Relaxed structures: CsKV2N4

Superlattices of CsKV2N4 and CsKNb2N4 were built with (001) interfaces. Each has n planes of V and then n of Nb, and n was varied. Each stands free: its atoms and lattice relaxed, so the two kinds of layer share one in-plane lattice. The two pure crystals are given unstrained, in the same structure.

CsKV2N4 (F-43m), relaxed in PBEsol (GPAW):
{"group": "F-43m", "cell": {"a": 8.242}, "sites": [["Cs", "4b", 0, 0, 0.5], ["K", "4d", 0.25, 0.25, 0.75], ["N", "16e", 0.1249, 0.1249, 0.1249], ["V", "4a", 0, 0, 0], ["V", "4c", 0.25, 0.25, 0.25]]}

CsKV2N4 (F-43m), relaxed in r2SCAN (VASP):
{"group": "F-43m", "cell": {"a": 8.269}, "sites": [["Cs", "4b", 0, 0, 0.5], ["K", "4d", 0.25, 0.25, 0.75], ["N", "16e", 0.1249, 0.1249, 0.1249], ["V", "4a", 0, 0, 0], ["V", "4c", 0.25, 0.25, 0.25]]}

CsKNbVN4 (F-43m), 1 + 1 superlattice, unstable to distortion according to a learned potential, relaxed in PBEsol (GPAW):
{"group": "F-43m", "cell": {"a": 8.526}, "sites": [["Cs", "4b", 0, 0, 0.5], ["K", "4c", 0.25, 0.25, 0.25], ["N", "16e", 0.129, 0.129, 0.871], ["Nb", "4a", 0, 0, 0], ["V", "4d", 0.25, 0.25, 0.75]]}

CsKNbVN4 (F-43m), 1 + 1 superlattice, unstable to distortion according to a learned potential, relaxed in r2SCAN (VASP):
{"group": "F-43m", "cell": {"a": 8.566}, "sites": [["Cs", "4b", 0, 0, 0.5], ["K", "4d", 0.25, 0.25, 0.75], ["N", "16e", 0.1293, 0.1293, 0.1293], ["Nb", "4a", 0, 0, 0], ["V", "4c", 0.25, 0.25, 0.25]]}

CsKNbVN4 (Pmm2), 2 + 2 superlattice, unstable to distortion according to a learned potential, relaxed in PBEsol (GPAW):
{"group": "Pmm2", "cell": {"a": 6.008, "b": 6.012, "c": 8.584}, "sites": [["Cs", "1a", 0, 0, 0.4892], ["Cs", "1d", 0.5, 0.5, 0.0124], ["K", "1b", 0, 0.5, 0.711], ["K", "1c", 0.5, 0, 0.2776], ["N", "2e", 0.2495, 0, 0.8751], ["N", "2f", 0.2491, 0.5, 0.3772], ["N", "2g", 0, 0.2566, 0.1415], ["N", "2h", 0.5, 0.257, 0.6099], ["Nb", "1a", 0, 0, 0.0101], ["Nb", "1c", 0.5, 0, 0.7412], ["V", "1b", 0, 0.5, 0.2602], ["V", "1d", 0.5, 0.5, 0.4911]]}

CsKNbVN4 (Pmm2), 2 + 2 superlattice, unstable to distortion according to a learned potential, relaxed in r2SCAN (VASP):
{"group": "Pmm2", "cell": {"a": 6.035, "b": 6.04, "c": 8.625}, "sites": [["Cs", "1a", 0, 0, 0.4906], ["Cs", "1d", 0.5, 0.5, 0.0111], ["K", "1b", 0, 0.5, 0.7132], ["K", "1c", 0.5, 0, 0.2751], ["N", "2e", 0.2494, 0, 0.875], ["N", "2f", 0.2491, 0.5, 0.3771], ["N", "2g", 0, 0.2573, 0.1419], ["N", "2h", 0.5, 0.2578, 0.6096], ["Nb", "1a", 0, 0, 0.0105], ["Nb", "1c", 0.5, 0, 0.7408], ["V", "1b", 0, 0.5, 0.2606], ["V", "1d", 0.5, 0.5, 0.4908]]}

CsKNb2N4 (F-43m), unstable to distortion according to a learned potential, relaxed in PBEsol (GPAW):
{"group": "F-43m", "cell": {"a": 8.809}, "sites": [["Cs", "4b", 0, 0, 0.5], ["K", "4d", 0.25, 0.25, 0.75], ["N", "16e", 0.1249, 0.1249, 0.1249], ["Nb", "4a", 0, 0, 0], ["Nb", "4c", 0.25, 0.25, 0.25]]}

CsKNb2N4 (F-43m), unstable to distortion according to a learned potential, relaxed in r2SCAN (VASP):
{"group": "F-43m", "cell": {"a": 8.865}, "sites": [["Cs", "4b", 0, 0, 0.5], ["K", "4d", 0.25, 0.25, 0.75], ["N", "16e", 0.1249, 0.1249, 0.1249], ["Nb", "4a", 0, 0, 0], ["Nb", "4c", 0.25, 0.25, 0.25]]}
